Relaxed structures from a DFT study of Sn on Zr's site in ZrO2 (P21/c); neutral

They can include metastable forms, forms that only their symmetry keeps from distorting, and reference structures, such as a clean host or a free molecule. Many lattices were held, and may come from another functional.

A supercell with the defect (48 O, 1 Sn and 23 Zr atoms), relaxed in r2SCAN:
72
Lattice="6.0116 -5.229 -5.2649 6.0116 5.229 -5.2649 9.4467 0 5.2437" pbc="T T T"
Sn 12.952 0.176 -8.949
O 11.381 1.308 -8.05
O 11.858 -1.342 -7.786
O 8.534 0.883 -7.074
O 13.693 0.861 -7.072
Zr 10.253 -0.23 -6.788
Zr 15.439 -0.222 -6.785
Zr 7.329 -2.848 -6.375
Zr 7.349 2.404 -6.367
O 9.068 -1.753 -6.072
O 14.239 -1.746 -6.089
O 9.078 3.488 -6.085
O 10.923 1.267 -5.405
O 16.074 1.27 -5.385
O 11.395 -1.279 -5.155
O 16.573 -1.268 -5.16
O 6.249 -1.248 -5.153
O 6.262 4.024 -5.122
O 8.06 -3.51 -4.451
O 13.246 1.744 -4.454
O 8.098 1.743 -4.448
Zr 9.804 -2.415 -4.162
Zr 14.988 -2.393 -4.176
Zr 9.834 2.831 -4.171
Zr 14.978 2.838 -4.167
Zr 12.066 0.211 -3.754
Zr 6.913 0.224 -3.74
Zr 17.223 0.225 -3.749
O 8.641 -0.875 -3.456
O 13.802 -0.87 -3.467
O 18.947 -0.884 -3.453
O 8.673 4.351 -3.449
O 10.487 -3.886 -2.753
O 10.497 1.341 -2.766
O 15.649 1.347 -2.761
O 5.34 1.35 -2.747
O 5.82 -1.36 -2.522
O 10.971 -1.349 -2.53
O 16.125 -1.344 -2.536
O 10.98 3.88 -2.526
O 12.807 -4.359 -1.829
O 2.518 0.873 -1.824
O 7.666 0.867 -1.816
O 12.822 0.871 -1.832
Zr 4.246 -0.221 -1.534
Zr 9.404 -0.219 -1.539
Zr 14.556 -0.214 -1.545
Zr 6.494 -2.835 -1.115
Zr 11.637 -2.828 -1.116
Zr 6.492 2.392 -1.101
Zr 11.65 2.391 -1.122
O 8.224 -1.747 -0.829
O 13.365 -1.734 -0.839
O 13.396 3.483 -0.836
O 15.178 -3.919 -0.184
O 4.91 1.265 -0.119
O 10.073 1.271 -0.139
O 15.218 1.294 -0.136
O 5.398 -1.272 0.105
O 10.544 -1.27 0.104
O 12.391 -3.486 0.803
O 7.24 1.744 0.812
O 12.399 1.742 0.796
Zr 14.138 -2.405 1.072
Zr 14.124 2.841 1.085
Zr 6.052 0.219 1.514
Zr 11.218 0.216 1.506
O 7.787 -0.866 1.795
O 12.947 -0.875 1.79
O 9.638 1.342 2.482
O 10.113 -1.344 2.739
Zr 8.54 -0.195 3.72

A supercell with the defect (96 O, 1 Sn and 47 Zr atoms), relaxed in r2SCAN:
144
Lattice="-4.2939 10.4579 -5.2507 -4.2939 -10.4579 -5.2507 -6.8705 0 10.5227" pbc="T T T"
Sn -7.661 0.176 -8.925
O -9.228 1.312 -8.021
O -8.751 -1.341 -7.765
O -6.934 -4.361 -7.052
O -6.921 0.858 -7.041
Zr -10.354 -0.22 -6.768
Zr -8.103 2.396 -6.351
Zr -8.104 -2.833 -6.342
O -6.369 -1.75 -6.064
O -6.373 3.481 -6.069
O -4.571 -9.156 -5.407
O -4.536 -3.957 -5.364
O -9.687 1.274 -5.374
O -4.534 1.273 -5.36
O -4.532 6.516 -5.365
O -9.206 -1.267 -5.133
O -7.362 -3.479 -4.418
O -7.365 1.753 -4.421
O -7.364 6.982 -4.42
Zr -5.617 -7.635 -4.158
Zr -10.78 -2.4 -4.14
Zr -5.624 -2.397 -4.142
Zr -5.627 2.839 -4.143
Zr -5.629 8.069 -4.145
Zr -8.538 -5.014 -3.718
Zr -3.392 -5.013 -3.727
Zr -8.541 0.218 -3.722
Zr -3.389 0.223 -3.723
Zr -8.546 5.449 -3.719
Zr -3.391 5.455 -3.725
O -6.804 -6.097 -3.445
O -11.958 -0.871 -3.438
O -6.804 -0.864 -3.442
O -6.807 4.368 -3.442
O -10.117 -3.885 -2.728
O -4.962 -3.886 -2.733
O -10.116 1.344 -2.735
O -4.97 1.35 -2.734
O -4.967 6.584 -2.732
O -4.488 -6.591 -2.508
O -9.633 -1.348 -2.503
O -4.48 -1.347 -2.505
O -9.637 3.882 -2.498
O -4.484 3.889 -2.508
O -7.793 -4.365 -1.793
O -2.643 -4.368 -1.796
O -12.943 0.865 -1.8
O -7.797 0.863 -1.793
O -2.652 0.864 -1.801
O -7.796 6.094 -1.793
Zr -6.057 -5.45 -1.52
Zr -11.21 -0.219 -1.513
Zr -6.057 -0.218 -1.516
Zr -6.058 5.014 -1.516
Zr -8.971 -2.834 -1.091
Zr -3.814 -2.833 -1.096
Zr -8.975 2.395 -1.089
Zr -3.825 2.4 -1.096
Zr -8.977 7.621 -1.089
O -7.239 -6.974 -0.811
O -7.233 -1.751 -0.813
O -2.06 -1.757 -0.823
O -12.384 -1.749 -0.807
O -7.239 3.481 -0.813
O -2.09 3.486 -0.824
O -7.235 8.705 -0.816
O -10.546 -3.963 -0.101
O -5.392 -3.959 -0.107
O -10.548 1.264 -0.1
O -5.399 1.268 -0.106
O -10.55 6.491 -0.098
O -5.39 6.497 -0.105
O -10.063 -6.498 0.125
O -4.911 -6.496 0.121
O -10.059 -1.271 0.128
O -4.907 -1.268 0.121
O -10.076 3.95 0.133
O -4.915 3.96 0.121
O -8.219 -8.715 0.826
O -13.375 -3.477 0.841
O -8.221 -3.484 0.837
O -13.408 1.721 0.837
O -8.224 1.747 0.836
O -3.075 1.751 0.827
O -8.224 6.973 0.834
Zr -6.485 -7.625 1.109
Zr -11.636 -2.398 1.117
Zr -6.485 -2.398 1.113
Zr -11.664 2.814 1.123
Zr -6.488 2.833 1.112
Zr -9.402 -5.014 1.539
Zr -9.402 0.217 1.537
Zr -4.249 0.221 1.53
Zr -9.409 5.442 1.536
O -7.67 -6.105 1.824
O -12.796 -0.872 1.832
O -7.665 -0.866 1.815
O -2.514 -0.87 1.814
O -12.824 4.357 1.829
O -7.669 4.363 1.816
O -10.974 -3.885 2.529
O -5.828 -3.886 2.525
O -10.974 1.342 2.533
O -5.822 1.345 2.522
O -10.979 6.573 2.529
O -5.343 3.883 2.748
O -10.5 -6.578 2.753
O -10.493 -1.35 2.76
O -5.341 -1.347 2.751
O -10.5 3.88 2.757
O -10.497 9.11 2.764
O -8.655 -4.373 3.469
O -8.654 0.864 3.467
O -3.49 0.873 3.452
O -8.655 6.099 3.463
Zr -6.922 -5.461 3.749
Zr -12.067 -5.448 3.747
Zr -6.917 -0.221 3.741
Zr -12.066 5.015 3.749
Zr -6.915 5.013 3.738
Zr -12.044 -0.222 3.765
Zr -9.846 -8.078 4.163
Zr -9.828 -2.839 4.169
Zr -9.83 2.4 4.166
Zr -4.68 2.396 4.158
Zr -9.824 7.63 4.167
O -8.092 -1.755 4.443
O -8.094 3.482 4.441
O -8.107 -6.99 4.46
O -6.252 1.268 5.146
O -10.926 -6.488 5.383
O -10.915 -1.269 5.391
O -5.772 -1.272 5.381
O -10.924 3.971 5.386
O -10.914 9.248 5.41
O -9.082 -3.483 6.097
O -9.085 1.756 6.095
Zr -7.347 -2.394 6.375
Zr -7.346 2.837 6.367
Zr -5.105 0.217 6.785
O -8.523 -0.859 7.067
O -8.526 4.369 7.07
O -6.682 1.342 7.765
Zr -7.776 -0.199 8.999

A supercell with the defect (48 O, 1 Sn and 23 Zr atoms), relaxed in HSE06:
72
Lattice="5.9601 -5.2327 -5.182 5.9601 5.2327 -5.182 9.4124 0 5.2144" pbc="T T T"
Sn 12.848 0.176 -8.802
O 11.291 1.311 -7.906
O 11.762 -1.351 -7.662
O 8.44 0.849 -6.935
O 13.571 0.828 -6.911
Zr 10.172 -0.228 -6.675
Zr 15.326 -0.219 -6.654
Zr 7.268 -2.847 -6.273
Zr 7.286 2.407 -6.265
O 9.017 -1.786 -5.996
O 14.159 -1.782 -5.995
O 9.027 3.457 -6.01
O 10.844 1.263 -5.294
O 15.967 1.266 -5.258
O 11.313 -1.275 -5.063
O 16.461 -1.266 -5.051
O 6.196 -1.248 -5.079
O 6.209 4.03 -5.048
O 7.982 -3.483 -4.344
O 8.016 1.776 -4.341
O 13.135 1.78 -4.327
Zr 9.737 -2.419 -4.081
Zr 14.889 -2.4 -4.077
Zr 9.763 2.83 -4.089
Zr 14.88 2.836 -4.068
Zr 6.862 0.219 -3.67
Zr 11.987 0.208 -3.666
Zr 17.114 0.22 -3.643
O 18.849 -0.853 -3.375
O 8.601 -0.846 -3.412
O 13.735 -0.837 -3.407
O 8.629 4.385 -3.406
O 10.42 -3.885 -2.676
O 10.429 1.346 -2.688
O 5.301 1.353 -2.688
O 15.553 1.351 -2.665
O 5.777 -1.367 -2.481
O 10.901 -1.355 -2.471
O 16.026 -1.351 -2.459
O 10.907 3.878 -2.468
O 2.477 0.841 -1.768
O 12.707 -4.398 -1.734
O 7.596 0.833 -1.741
O 12.722 0.837 -1.738
Zr 4.216 -0.218 -1.503
Zr 9.345 -0.217 -1.49
Zr 14.468 -0.212 -1.479
Zr 6.455 -2.835 -1.077
Zr 11.569 -2.828 -1.061
Zr 6.453 2.396 -1.065
Zr 11.582 2.397 -1.067
O 8.196 -1.781 -0.817
O 13.309 -1.77 -0.811
O 13.34 3.452 -0.806
O 15.096 -3.929 -0.117
O 4.883 1.262 -0.092
O 10.017 1.267 -0.093
O 15.133 1.287 -0.073
O 5.366 -1.269 0.114
O 10.485 -1.267 0.131
O 12.304 -3.456 0.864
O 7.18 1.778 0.856
O 12.31 1.776 0.855
Zr 14.06 -2.411 1.106
Zr 14.048 2.838 1.12
Zr 6.025 0.215 1.519
Zr 11.161 0.213 1.528
O 7.772 -0.833 1.773
O 12.902 -0.842 1.786
O 9.594 1.347 2.496
O 10.066 -1.35 2.733
Zr 8.504 -0.193 3.704

A supercell with the defect (48 O, 1 Sn and 23 Zr atoms), relaxed in PBEsol:
72
Lattice="5.9911 -5.2155 -5.237 5.9911 5.2155 -5.237 9.3928 0 5.191" pbc="T T T"
Sn 12.897 0.186 -8.916
O 11.322 1.314 -7.991
O 11.814 -1.346 -7.76
O 13.63 0.842 -7.022
O 8.492 0.858 -7.019
Zr 10.219 -0.234 -6.759
Zr 15.381 -0.226 -6.763
Zr 7.301 -2.843 -6.34
Zr 7.315 2.39 -6.331
O 9.046 -1.769 -6.066
O 14.189 -1.762 -6.089
O 9.052 3.458 -6.076
O 10.87 1.261 -5.371
O 15.998 1.264 -5.363
O 16.509 -1.264 -5.158
O 11.358 -1.272 -5.146
O 6.236 -1.249 -5.135
O 6.241 3.997 -5.114
O 8.027 -3.468 -4.416
O 8.054 1.759 -4.41
O 13.179 1.76 -4.424
Zr 14.927 -2.382 -4.172
Zr 9.797 2.828 -4.16
Zr 14.919 2.835 -4.165
Zr 9.774 -2.4 -4.15
Zr 6.879 0.227 -3.722
Zr 12.008 0.216 -3.744
Zr 17.14 0.229 -3.747
O 18.869 -0.861 -3.481
O 8.618 -0.849 -3.466
O 13.751 -0.848 -3.484
O 8.654 4.364 -3.46
O 10.442 1.34 -2.752
O 15.569 1.345 -2.757
O 10.436 -3.872 -2.74
O 5.31 1.347 -2.727
O 16.06 -1.343 -2.553
O 5.803 -1.357 -2.522
O 10.931 -1.348 -2.538
O 10.937 3.867 -2.535
O 12.738 -4.371 -1.815
O 2.498 0.85 -1.796
O 7.622 0.844 -1.797
O 12.751 0.844 -1.819
Zr 14.494 -0.221 -1.56
Zr 4.233 -0.225 -1.531
Zr 9.366 -0.225 -1.546
Zr 6.457 -2.832 -1.113
Zr 11.578 -2.827 -1.125
Zr 6.457 2.38 -1.104
Zr 11.587 2.378 -1.131
O 8.195 -1.762 -0.854
O 13.317 -1.758 -0.875
O 13.34 3.448 -0.874
O 15.11 -3.928 -0.185
O 15.136 1.28 -0.15
O 4.88 1.26 -0.117
O 10.013 1.264 -0.142
O 5.378 -1.266 0.087
O 10.502 -1.265 0.076
O 12.32 -3.456 0.797
O 7.193 1.759 0.815
O 12.323 1.756 0.789
Zr 14.07 -2.391 1.043
Zr 14.056 2.834 1.053
Zr 6.014 0.224 1.495
Zr 11.152 0.22 1.48
O 12.89 -0.852 1.736
O 7.755 -0.844 1.749
O 9.577 1.341 2.462
O 10.067 -1.344 2.69
Zr 8.496 -0.206 3.675
